Relaxed structures: Y2SiTe

In Y2SiTe, a fraction x of the Te atoms was replaced by S. Every composition used one cell of 12 atoms with 3 of these sites, and the atoms and the lattice relaxed.

Y2SiTe (C2/m), relaxed in r2SCAN (our DFT code):
{"group": "C2/m", "cell": {"a": 6.031, "b": 6.032, "c": 5.994, "beta": 90.05}, "sites": [["Si", "2c", 0, 0, 0.5], ["Te", "2b", 0, 0.5, 0], ["Y", "2a", 0, 0, 0], ["Y", "2d", 0, 0.5, 0.5]]}

Y2SiTe (C2/m), relaxed in PBEsol (our DFT code):
{"group": "C2/m", "cell": {"a": 5.938, "b": 5.94, "c": 5.912, "beta": 90.12}, "sites": [["Si", "2c", 0, 0, 0.5], ["Te", "2b", 0, 0.5, 0], ["Y", "2a", 0, 0, 0], ["Y", "2d", 0, 0.5, 0.5]]}

Y2SiTe (C2/m), relaxed in TM (VASP):
{"group": "C2/m", "cell": {"a": 5.965, "b": 5.967, "c": 5.941, "beta": 90.1}, "sites": [["Si", "2c", 0, 0, 0.5], ["Te", "2b", 0, 0.5, 0], ["Y", "2a", 0, 0, 0], ["Y", "2d", 0, 0.5, 0.5]]}

Y2SiTe (C2/m), relaxed in HSE06 (our DFT code):
{"group": "C2/m", "cell": {"a": 6.012, "b": 6.012, "c": 5.971, "beta": 90.06}, "sites": [["Si", "2c", 0, 0, 0.5], ["Te", "2b", 0, 0.5, 0], ["Y", "2a", 0, 0, 0], ["Y", "2d", 0, 0.5, 0.5]]}

Y2SiTe (C2/m), relaxed in HSE12 (our DFT code):
{"group": "C2/m", "cell": {"a": 6.014, "b": 6.014, "c": 5.967, "beta": 90.06}, "sites": [["Si", "2c", 0, 0, 0.5], ["Te", "2b", 0, 0.5, 0], ["Y", "2a", 0, 0, 0], ["Y", "2d", 0, 0.5, 0.5]]}

Y6Si3Te2S (C2/m), relaxed in PBEsol (our DFT code):
{"group": "C2/m", "cell": {"a": 12.97, "b": 5.849, "c": 8.233, "beta": 108.3}, "sites": [["S", "2d", 0, 0.5, 0.5], ["Si", "2b", 0, 0.5, 0], ["Si", "4i", 0.1664, 0, 0.3354], ["Te", "4i", 0.1741, 0, 0.8383], ["Y", "2a", 0, 0, 0], ["Y", "2c", 0, 0, 0.5], ["Y", "4i", 0.1573, 0.5, 0.8137], ["Y", "4i", 0.1594, 0.5, 0.3413]]}

Y6Si3Te2S (C2/m), relaxed in TM (VASP):
{"group": "C2/m", "cell": {"a": 13.039, "b": 5.877, "c": 8.275, "beta": 108.3}, "sites": [["S", "2d", 0, 0.5, 0.5], ["Si", "2b", 0, 0.5, 0], ["Si", "4i", 0.1663, 0, 0.3353], ["Te", "4i", 0.174, 0, 0.8384], ["Y", "2a", 0, 0, 0], ["Y", "2c", 0, 0, 0.5], ["Y", "4i", 0.1574, 0.5, 0.814], ["Y", "4i", 0.1596, 0.5, 0.3412]]}

Y6Si3Te2S (C2/m), relaxed in HSE06 (our DFT code):
{"group": "C2/m", "cell": {"a": 13.107, "b": 5.923, "c": 8.322, "beta": 108.15}, "sites": [["S", "2d", 0, 0.5, 0.5], ["Si", "2b", 0, 0.5, 0], ["Si", "4i", 0.1662, 0, 0.3358], ["Te", "4i", 0.1734, 0, 0.8376], ["Y", "2a", 0, 0, 0], ["Y", "2c", 0, 0, 0.5], ["Y", "4i", 0.1578, 0.5, 0.8148], ["Y", "4i", 0.1596, 0.5, 0.341]]}

Y6Si3Te2S (C2/m), relaxed in HSE12 (our DFT code):
{"group": "C2/m", "cell": {"a": 13.102, "b": 5.925, "c": 8.321, "beta": 108.1}, "sites": [["S", "2d", 0, 0.5, 0.5], ["Si", "2b", 0, 0.5, 0], ["Si", "4i", 0.1662, 0, 0.3359], ["Te", "4i", 0.1733, 0, 0.8375], ["Y", "2a", 0, 0, 0], ["Y", "2c", 0, 0, 0.5], ["Y", "4i", 0.1578, 0.5, 0.8151], ["Y", "4i", 0.1596, 0.5, 0.341]]}

Y6Si3TeS2 (C2/m), relaxed in PBEsol (our DFT code):
{"group": "C2/m", "cell": {"a": 12.75, "b": 5.749, "c": 8.086, "beta": 108.37}, "sites": [["S", "4i", 0.1627, 0, 0.8325], ["Si", "2b", 0, 0.5, 0], ["Si", "4i", 0.1669, 0, 0.3315], ["Te", "2d", 0, 0.5, 0.5], ["Y", "2a", 0, 0, 0], ["Y", "2c", 0, 0, 0.5], ["Y", "4i", 0.1739, 0.5, 0.8489], ["Y", "4i", 0.1744, 0.5, 0.326]]}

Y6Si3TeS2 (C2/m), relaxed in HSE06 (our DFT code):
{"group": "C2/m", "cell": {"a": 12.879, "b": 5.823, "c": 8.177, "beta": 108.19}, "sites": [["S", "4i", 0.1635, 0, 0.8333], ["Si", "2b", 0, 0.5, 0], ["Si", "4i", 0.167, 0, 0.3312], ["Te", "2d", 0, 0.5, 0.5], ["Y", "2a", 0, 0, 0], ["Y", "2c", 0, 0, 0.5], ["Y", "4i", 0.1736, 0.5, 0.8484], ["Y", "4i", 0.1741, 0.5, 0.3262]]}

Y2SiS (C2/m), relaxed in r2SCAN (our DFT code):
{"group": "C2/m", "cell": {"a": 5.706, "b": 5.706, "c": 5.693, "beta": 90.05}, "sites": [["S", "2b", 0, 0.5, 0], ["Si", "2c", 0, 0, 0.5], ["Y", "2a", 0, 0, 0], ["Y", "2d", 0, 0.5, 0.5]]}

Y2SiS (C2/m), relaxed in PBEsol (our DFT code):
{"group": "C2/m", "cell": {"a": 5.618, "b": 5.618, "c": 5.623, "beta": 90.03}, "sites": [["S", "2b", 0, 0.5, 0], ["Si", "2c", 0, 0, 0.5], ["Y", "2a", 0, 0, 0], ["Y", "2d", 0, 0.5, 0.5]]}

Y2SiS (C2/m), relaxed in HSE06 (our DFT code):
{"group": "C2/m", "cell": {"a": 5.691, "b": 5.691, "c": 5.675, "beta": 90.06}, "sites": [["S", "2b", 0, 0.5, 0], ["Si", "2c", 0, 0, 0.5], ["Y", "2a", 0, 0, 0], ["Y", "2d", 0, 0.5, 0.5]]}
